ScTaNb (P3m1)

This crystal was derived from TiTaNb (P3m1) by replacing Ti by Sc.

We optimised the atoms and lattice with plane-wave PBEsol in VASP, keeping the symmetry. We then ran the hybrid HSE06 (VASP) on the result. For comparison we relaxed it with the machine-learned potential MACE-MPA-0 and MS1 (VASP).

Computing times, on virtual CPUs of a shared Intel Xeon server
Method | k-points | One run
PBEsol (VASP) | 9×9×13 | not given
MS1 (VASP) | 9×9×13 | not given
HSE06 (VASP) | 8×8×10 | not given
sX-LDA (VASP) | 8×8×10 | not given
RPA@r2SCAN (VASP) | n/a | not given
MACE-MPA-0 | n/a | under 1 s on 1 CPU
PBEsol+DMFT (w2dynamics) | 20×14×14 | 10 min on 8 CPUs
One run is the wall time to compute the 3-atom cell from scratch, at fixed geometry with those k-points, plus any analysis of its bands, orbitals and charges, which differs between methods. HSE06 (VASP) takes its exact exchange from every second k-point along each axis. sX-LDA (VASP) takes its exact exchange from every second k-point along each axis. The RPA's time for a cell covers about twenty starts of its program, on the primitive cell and several k-meshes, which count as one run. DMFT's k-points and times are for primitive cells, which can have fewer atoms, and one run covers its bands and all the iterations of its loop.

PBEsol: This metal's phonons change too much with the k-mesh or smearing to give. The Fermi velocity is from interpolated bands, which at times puts it 10 to 20% too low. HSE06 tends to make a metal's bands too wide and its moments too large, so a GGA is often nearer to measurement. MS1 is a meta-GGA “made simple”, with one fitted parameter. The density of states is a broadened average over interpolated bands, and can be 20% or more from the value at the Fermi level itself.

The crystal is trigonal (P3m1). Its primitive cell in JSON:
{"lattice_angstrom": [[4.7433, 0.0, 0.0], [-2.3717, 4.1079, 0.0], [0.0, 0.0, 2.8913]], "species": ["Sc", "Nb", "Ta"], "fractional": [[0.0, 0.0, 0.9857], [0.6667, 0.3333, 0.3735], [0.3333, 0.6667, 0.5789]]}

Property | PBEsol | HSE06 | MACE-MPA-0 | MS1
Formation energy (eV/atom) | 0.148 | n/a | 0.118 | 0.173
Volume per atom (Å³) | 18.78 | n/a | 19.39 | 19.36
Bulk modulus (GPa) | 132 | n/a | 118 | n/a
Density of states at E_F (states/eV per atom) | 1.21 | 0.90 | n/a | 1.20
Shear modulus (GPa) | 45 | n/a | 43 | n/a
Debye temperature from elasticity (K) | 276 | n/a | 270 | n/a
Mean Fermi velocity (10⁵ m/s) | 3.0 | 3.8 | n/a | 3.0

It has no band gap in PBEsol, and the states at the Fermi level are mainly Nb d, Ta d and Sc d. It has none in HSE06 or sX-LDA either. Dynamical mean-field theory (PBEsol+DMFT in w2dynamics; U = 3 eV and J = 0.48 eV on Nb d) describes the paramagnet at 600 K. Such results depend on U and J. The paramagnet is a Fermi liquid. It has a mass enhancement of 1.0 and no large unscreened d moment.

At 0 K, PBEsol finds no imaginary vibration at the zone centre. In PBEsol it is unstable against its elements. The RPA's numerical error is about 5 meV per atom in a crystal with a clear gap and 15 in one without, or at times three times that, so it doesn't resolve smaller differences. In RPA@r2SCAN (VASP), at the PBEsol geometry and so with some strain energy, this crystal's formation energy from the elements is 0.168 eV/atom.